Relaxed structures: SiSn

A uniaxial stress strained SiSn along [11-20]. Positive strain is tensile. The atoms and the rest of the lattice relaxed, so that the only stress is the imposed one.

SiSn (R3m), relaxed in LAK (VASP):
{"group": "R3m", "cell": {"a": 4.299, "c": 53.139}, "sites": [["Si", "3a", 0, 0, 0.3002], ["Si", "3a", 0, 0, 0.4547], ["Si", "3a", 0, 0, 0.4991], ["Si", "3a", 0, 0, 0.7], ["Si", "3a", 0, 0, 0.8453], ["Sn", "3a", 0, 0, 0.0501], ["Sn", "3a", 0, 0, 0.1046], ["Sn", "3a", 0, 0, 0.2509], ["Sn", "3a", 0, 0, 0.6503], ["Sn", "3a", 0, 0, 0.8948]]}

SiSn (R3m), -0.75% uniaxial strain along [11-20], relaxed in PBE (VASP):
{"group": "Cm", "cell": {"a": 7.424, "b": 4.241, "c": 17.835, "beta": 98.12}, "sites": [["Si", "2a", 0.2007, 0.5, 0.1003], ["Si", "2a", 0.301, 0, 0.9009], ["Si", "2a", 0.3441, 0.5, 0.5344], ["Si", "2a", 0.4542, 0, 0.364], ["Si", "2a", 0.4994, 0, 0.498], ["Sn", "2a", 0.05, 0, 0.1508], ["Sn", "2a", 0.105, 0, 0.3138], ["Sn", "2a", 0.1502, 0.5, 0.9515], ["Sn", "2a", 0.2503, 0, 0.7535], ["Sn", "2a", 0.3951, 0.5, 0.6827]]}

SiSn (R3m), -0.75% uniaxial strain along [11-20], relaxed in LAK (VASP):
{"group": "Cm", "cell": {"a": 7.464, "b": 4.267, "c": 17.91, "beta": 98.11}, "sites": [["Si", "2a", 0.2004, 0.5, 0.1], ["Si", "2a", 0.3008, 0, 0.9006], ["Si", "2a", 0.3453, 0.5, 0.5357], ["Si", "2a", 0.454, 0, 0.3643], ["Si", "2a", 0.4993, 0, 0.4974], ["Sn", "2a", 0.0498, 0, 0.1503], ["Sn", "2a", 0.1046, 0, 0.3139], ["Sn", "2a", 0.1501, 0.5, 0.9509], ["Sn", "2a", 0.2502, 0, 0.7528], ["Sn", "2a", 0.3953, 0.5, 0.6841]]}

SiSn (R3m), -1.5% uniaxial strain along [11-20], relaxed in PBE (VASP):
{"group": "Cm", "cell": {"a": 7.445, "b": 4.209, "c": 17.859, "beta": 98.26}, "sites": [["Si", "2a", 0.2012, 0.5, 0.1003], ["Si", "2a", 0.3016, 0, 0.9009], ["Si", "2a", 0.3434, 0.5, 0.5342], ["Si", "2a", 0.4538, 0, 0.3642], ["Si", "2a", 0.4995, 0, 0.498], ["Sn", "2a", 0.0497, 0, 0.151], ["Sn", "2a", 0.1054, 0, 0.3137], ["Sn", "2a", 0.15, 0.5, 0.9517], ["Sn", "2a", 0.2497, 0, 0.7536], ["Sn", "2a", 0.3958, 0.5, 0.6823]]}

SiSn (R3m), -1.5% uniaxial strain along [11-20], relaxed in LAK (VASP):
{"group": "Cm", "cell": {"a": 7.479, "b": 4.235, "c": 17.934, "beta": 98.23}, "sites": [["Si", "2a", 0.2007, 0.5, 0.0999], ["Si", "2a", 0.3014, 0, 0.9005], ["Si", "2a", 0.345, 0.5, 0.5357], ["Si", "2a", 0.4536, 0, 0.3644], ["Si", "2a", 0.4991, 0, 0.4974], ["Sn", "2a", 0.0494, 0, 0.1504], ["Sn", "2a", 0.1049, 0, 0.3138], ["Sn", "2a", 0.15, 0.5, 0.951], ["Sn", "2a", 0.2499, 0, 0.753], ["Sn", "2a", 0.396, 0.5, 0.6839]]}

SiSn (R3m), -2.25% uniaxial strain along [11-20], relaxed in PBE (VASP):
{"group": "Cm", "cell": {"a": 7.461, "b": 4.177, "c": 17.883, "beta": 98.4}, "sites": [["Si", "2a", 0.2018, 0.5, 0.1003], ["Si", "2a", 0.3021, 0, 0.9008], ["Si", "2a", 0.3429, 0.5, 0.5341], ["Si", "2a", 0.4534, 0, 0.3643], ["Si", "2a", 0.4995, 0, 0.498], ["Sn", "2a", 0.0496, 0, 0.1511], ["Sn", "2a", 0.1057, 0, 0.3137], ["Sn", "2a", 0.1497, 0.5, 0.9518], ["Sn", "2a", 0.2492, 0, 0.7538], ["Sn", "2a", 0.3962, 0.5, 0.682]]}

SiSn (R3m), -2.25% uniaxial strain along [11-20], relaxed in LAK (VASP):
{"group": "Cm", "cell": {"a": 7.497, "b": 4.202, "c": 17.96, "beta": 98.37}, "sites": [["Si", "2a", 0.2011, 0.5, 0.0999], ["Si", "2a", 0.3021, 0, 0.9005], ["Si", "2a", 0.3447, 0.5, 0.5355], ["Si", "2a", 0.4531, 0, 0.3645], ["Si", "2a", 0.4989, 0, 0.4974], ["Sn", "2a", 0.0492, 0, 0.1506], ["Sn", "2a", 0.1051, 0, 0.3138], ["Sn", "2a", 0.1499, 0.5, 0.9512], ["Sn", "2a", 0.2493, 0, 0.7531], ["Sn", "2a", 0.3967, 0.5, 0.6836]]}

SiSn (R3m), -2.25% uniaxial strain along [11-20], other dimensions held, relaxed in PBE (VASP):
{"group": "Cm", "cell": {"a": 7.401, "b": 4.177, "c": 17.81, "beta": 97.96}, "sites": [["Si", "2a", 0.2016, 0.5, 0.1003], ["Si", "2a", 0.3021, 0, 0.9008], ["Si", "2a", 0.3424, 0.5, 0.5338], ["Si", "2a", 0.4539, 0, 0.3643], ["Si", "2a", 0.4991, 0, 0.4981], ["Sn", "2a", 0.0496, 0, 0.1513], ["Sn", "2a", 0.1061, 0, 0.3137], ["Sn", "2a", 0.15, 0.5, 0.952], ["Sn", "2a", 0.2493, 0, 0.7539], ["Sn", "2a", 0.3959, 0.5, 0.6817]]}

SiSn (R3m), -2.25% uniaxial strain along [11-20], other dimensions held, relaxed in LAK (VASP):
{"group": "Cm", "cell": {"a": 7.446, "b": 4.202, "c": 17.885, "beta": 97.98}, "sites": [["Si", "2a", 0.2011, 0.5, 0.0999], ["Si", "2a", 0.302, 0, 0.9005], ["Si", "2a", 0.344, 0.5, 0.5354], ["Si", "2a", 0.4537, 0, 0.3645], ["Si", "2a", 0.4985, 0, 0.4974], ["Sn", "2a", 0.0492, 0, 0.1507], ["Sn", "2a", 0.1056, 0, 0.3137], ["Sn", "2a", 0.1501, 0.5, 0.9513], ["Sn", "2a", 0.2495, 0, 0.7532], ["Sn", "2a", 0.3963, 0.5, 0.6835]]}
